Relaxed structures: TaSi2

In TaSi2, one Si atom in 18 was replaced by Rh, W or Re. All runs used one cell of 27 atoms, in which the atoms and the lattice relaxed.

Rh substituting for Si in TaSi2 (P3112), 1 in 18, relaxed in r2SCAN:
27
Lattice="-2.3919 4.1471 6.6105 -2.3919 -4.1471 6.6105 4.7712 0 6.6058" pbc="T T T"
Ta -1.168 -2.064 4.327
Si 1.13 -0.644 4.398
Si -1.13 0.642 4.421
Rh -2.392 -2.802 6.61
Si -0.114 -1.394 6.637
Ta 2.342 -0.045 6.62
Ta -2.392 0.062 6.61
Si 0.001 1.307 6.609
Si -2.392 2.935 6.61
Si -1.265 -3.469 8.764
Ta 1.203 -2.067 8.814
Si -1.176 -0.678 8.814
Si 3.645 -0.634 8.781
Si 1.136 0.656 8.819
Ta -1.206 2.072 8.805
Ta -1.216 -2.067 11.012
Si 1.164 -0.678 11.012
Si -3.657 -0.634 11.045
Si -1.149 0.656 11.008
Ta 1.194 2.072 11.022
Si 1.252 -3.469 11.063
Si 0.102 -1.394 13.19
Ta -2.355 -0.045 13.207
Si -0.014 1.307 13.218
Si -1.143 -0.644 15.428
Si 1.117 0.642 15.406
Ta 1.156 -2.064 15.5

Rh substituting for Si in TaSi2 (P3112), 1 in 18, relaxed in PBEsol:
27
Lattice="-2.3838 4.1322 6.605 -2.3838 -4.1322 6.605 4.7516 0 6.5991" pbc="T T T"
Ta -1.167 -2.057 4.327
Si 1.133 -0.647 4.394
Si -1.135 0.645 4.418
Rh -2.384 -2.787 6.605
Si -0.113 -1.397 6.631
Ta 2.336 -0.042 6.614
Ta -2.384 0.057 6.605
Si -0.001 1.312 6.603
Si -2.384 2.915 6.605
Si -1.257 -3.453 8.756
Ta 1.197 -2.061 8.808
Si -1.177 -0.675 8.808
Si 3.621 -0.638 8.776
Si 1.136 0.659 8.809
Ta -1.202 2.065 8.798
Ta -1.213 -2.061 11.001
Si 1.161 -0.675 11.001
Si -3.637 -0.638 11.033
Si -1.152 0.659 11
Ta 1.186 2.065 11.011
Si 1.24 -3.453 11.053
Si 0.097 -1.397 13.179
Ta -2.352 -0.042 13.196
Si -0.015 1.312 13.206
Si -1.149 -0.647 15.415
Si 1.119 0.645 15.391
Ta 1.151 -2.057 15.482

Rh substituting for Si in TaSi2 (P3112), 1 in 18, relaxed in HSE06:
27
Lattice="-2.3923 4.1471 6.6019 -2.3923 -4.1471 6.6019 4.7683 0 6.5959" pbc="T T T"
Ta -1.166 -2.068 4.32
Si 1.127 -0.642 4.391
Si -1.13 0.641 4.415
Rh -2.392 -2.799 6.602
Si -0.127 -1.401 6.633
Ta 2.338 -0.05 6.612
Ta -2.392 0.067 6.602
Si 0 1.308 6.6
Si -2.392 2.951 6.602
Si -1.268 -3.465 8.742
Ta 1.201 -2.066 8.803
Si -1.18 -0.676 8.804
Si 3.635 -0.641 8.771
Si 1.137 0.658 8.805
Ta -1.208 2.072 8.792
Ta -1.218 -2.066 10.996
Si 1.163 -0.676 10.995
Si -3.651 -0.641 11.029
Si -1.153 0.658 10.994
Ta 1.192 2.072 11.007
Si 1.252 -3.465 11.058
Si 0.111 -1.401 13.166
Ta -2.355 -0.05 13.188
Si -0.016 1.308 13.2
Si -1.144 -0.642 15.409
Si 1.114 0.641 15.385
Ta 1.15 -2.068 15.48

W substituting for Si in TaSi2 (P3112), 1 in 18, relaxed in r2SCAN:
27
Lattice="-2.3907 4.1365 6.6519 -2.3907 -4.1365 6.6519 4.7789 0 6.6509" pbc="T T T"
Ta -1.168 -2.061 4.352
Si 1.131 -0.66 4.424
Si -1.119 0.636 4.449
Si -0.03 -1.35 6.648
Ta 2.382 -0.01 6.618
W -2.391 -2.691 6.652
Ta -2.391 0.018 6.652
Si 0.005 1.302 6.661
Si -2.391 2.839 6.652
Ta 1.211 -2.063 8.848
Si 3.664 -0.635 8.82
Si -1.247 -3.466 8.884
Si -1.151 -0.702 8.876
Si 1.15 0.658 8.87
Ta -1.193 2.062 8.86
Si 1.245 -3.466 11.071
Ta -1.214 -2.063 11.107
Si 1.149 -0.702 11.079
Si -3.666 -0.635 11.134
Si -1.152 0.658 11.085
Ta 1.191 2.062 11.094
Si 0.028 -1.35 13.306
Ta -2.385 -0.01 13.337
Si -0.007 1.302 13.294
Si -1.134 -0.66 15.531
Si 1.116 0.636 15.506
Ta 1.166 -2.061 15.602

W substituting for Si in TaSi2 (P3112), 1 in 18, relaxed in PBEsol:
27
Lattice="-2.3842 4.1226 6.6486 -2.3842 -4.1226 6.6486 4.7555 0 6.6439" pbc="T T T"
Ta -1.17 -2.054 4.354
Si 1.131 -0.663 4.42
Si -1.126 0.64 4.447
W -2.384 -2.693 6.649
Si -0.033 -1.35 6.644
Ta -2.384 0.016 6.649
Ta 2.371 -0.007 6.613
Si -2.384 2.82 6.649
Si 0 1.308 6.655
Ta 1.201 -2.056 8.844
Si 3.635 -0.639 8.816
Si -1.242 -3.452 8.878
Si -1.155 -0.696 8.873
Si 1.145 0.66 8.862
Ta -1.193 2.055 8.856
Si 1.229 -3.452 11.063
Ta -1.214 -2.056 11.097
Si 1.142 -0.696 11.068
Si -3.648 -0.639 11.125
Si -1.158 0.66 11.079
Ta 1.181 2.055 11.085
Si 0.02 -1.35 13.297
Ta -2.384 -0.007 13.328
Si -0.013 1.308 13.286
Si -1.144 -0.663 15.521
Si 1.113 0.64 15.494
Ta 1.157 -2.054 15.587

W substituting for Si in TaSi2 (P3112), 1 in 18, relaxed in HSE06:
27
Lattice="-2.3898 4.1364 6.6389 -2.3898 -4.1364 6.6389 4.7828 0 6.64" pbc="T T T"
Ta -1.165 -2.065 4.346
Si 1.131 -0.66 4.417
Si -1.118 0.633 4.439
W -2.39 -2.68 6.639
Si -0.03 -1.352 6.64
Ta -2.39 0.015 6.639
Ta 2.389 -0.01 6.604
Si 0.005 1.301 6.648
Si -2.39 2.842 6.639
Ta 1.215 -2.062 8.829
Si 3.665 -0.641 8.806
Ta -1.19 2.065 8.843
Si -1.247 -3.463 8.866
Si -1.146 -0.699 8.862
Si 1.157 0.66 8.853
Si 1.25 -3.463 11.052
Ta -1.212 -2.062 11.089
Si 1.15 -0.699 11.056
Si -3.662 -0.641 11.112
Si -1.154 0.66 11.065
Ta 1.193 2.065 11.075
Si 0.033 -1.352 13.278
Ta -2.386 -0.01 13.314
Si -0.002 1.301 13.27
Si -1.128 -0.66 15.501
Si 1.121 0.633 15.478
Ta 1.168 -2.065 15.572

Re substituting for Si in TaSi2 (P3112), 1 in 18, relaxed in r2SCAN:
27
Lattice="-2.3755 4.1393 6.6363 -2.3755 -4.1393 6.6363 4.7792 0 6.6466" pbc="T T T"
Ta -1.184 -2.052 4.369
Si 1.129 -0.653 4.429
Si -1.126 0.645 4.438
Re -2.376 -2.79 6.636
Ta -2.376 -0.004 6.636
Ta 2.396 -0.013 6.621
Si 0.007 1.302 6.645
Si -2.376 2.832 6.636
Si -0.05 -1.366 6.666
Ta 1.229 -2.06 8.843
Si 3.678 -0.639 8.824
Ta -1.172 2.073 8.848
Si -1.233 -3.463 8.86
Si -1.126 -0.668 8.873
Si 1.167 0.666 8.854
Si 1.155 -0.668 11.046
Si 1.261 -3.463 11.06
Ta -1.201 -2.06 11.076
Si -3.65 -0.639 11.095
Si -1.138 0.666 11.065
Ta 1.201 2.073 11.072
Si 0.078 -1.366 13.253
Ta -2.368 -0.013 13.299
Si 0.021 1.302 13.274
Si -1.1 -0.653 15.491
Si 1.155 0.645 15.481
Ta 1.212 -2.052 15.55

Re substituting for Si in TaSi2 (P3112), 1 in 18, relaxed in PBEsol:
27
Lattice="-2.3701 4.1252 6.6326 -2.3701 -4.1252 6.6326 4.7566 0 6.6386" pbc="T T T"
Ta -1.183 -2.046 4.367
Si 1.13 -0.655 4.424
Si -1.133 0.649 4.437
Re -2.37 -2.779 6.633
Ta -2.37 -0.007 6.633
Ta 2.387 -0.011 6.615
Si 0.004 1.307 6.64
Si -2.37 2.815 6.633
Si -0.05 -1.368 6.658
Ta 1.219 -2.054 8.838
Si 3.649 -0.642 8.819
Si 1.162 0.667 8.845
Ta -1.173 2.065 8.843
Si -1.228 -3.449 8.852
Si -1.132 -0.667 8.868
Si 1.148 -0.667 11.036
Si 1.245 -3.449 11.052
Ta -1.202 -2.054 11.066
Si -3.633 -0.642 11.085
Si -1.146 0.667 11.059
Ta 1.189 2.065 11.061
Si 0.067 -1.368 13.246
Ta -2.37 -0.011 13.288
Si 0.012 1.307 13.264
Ta 1.199 -2.046 15.537
Si -1.113 -0.655 15.48
Si 1.149 0.649 15.467

Re substituting for Si in TaSi2 (P3112), 1 in 18, relaxed in HSE06:
27
Lattice="-2.3684 4.1427 6.6183 -2.3684 -4.1427 6.6183 4.7845 0 6.6355" pbc="T T T"
Ta -1.188 -2.051 4.37
Si 1.127 -0.653 4.421
Si -1.125 0.648 4.424
Re -2.368 -2.829 6.618
Ta -2.368 -0.009 6.618
Ta 2.406 -0.016 6.603
Si 0.012 1.302 6.629
Si -2.368 2.822 6.618
Si -0.056 -1.37 6.662
Si -1.219 -3.461 8.843
Ta 1.24 -2.056 8.823
Si 3.687 -0.643 8.81
Si 1.18 0.671 8.833
Ta -1.16 2.08 8.826
Si -1.115 -0.656 8.856
Si 1.267 -3.461 11.029
Ta -1.193 -2.056 11.049
Si 1.162 -0.656 11.016
Si -1.132 0.671 11.04
Ta 1.207 2.08 11.046
Si -3.639 -0.643 11.062
Si 0.104 -1.37 13.21
Si 0.035 1.302 13.244
Ta -2.359 -0.016 13.269
Si 1.173 0.648 15.448
Ta 1.235 -2.051 15.502
Si -1.08 -0.653 15.451
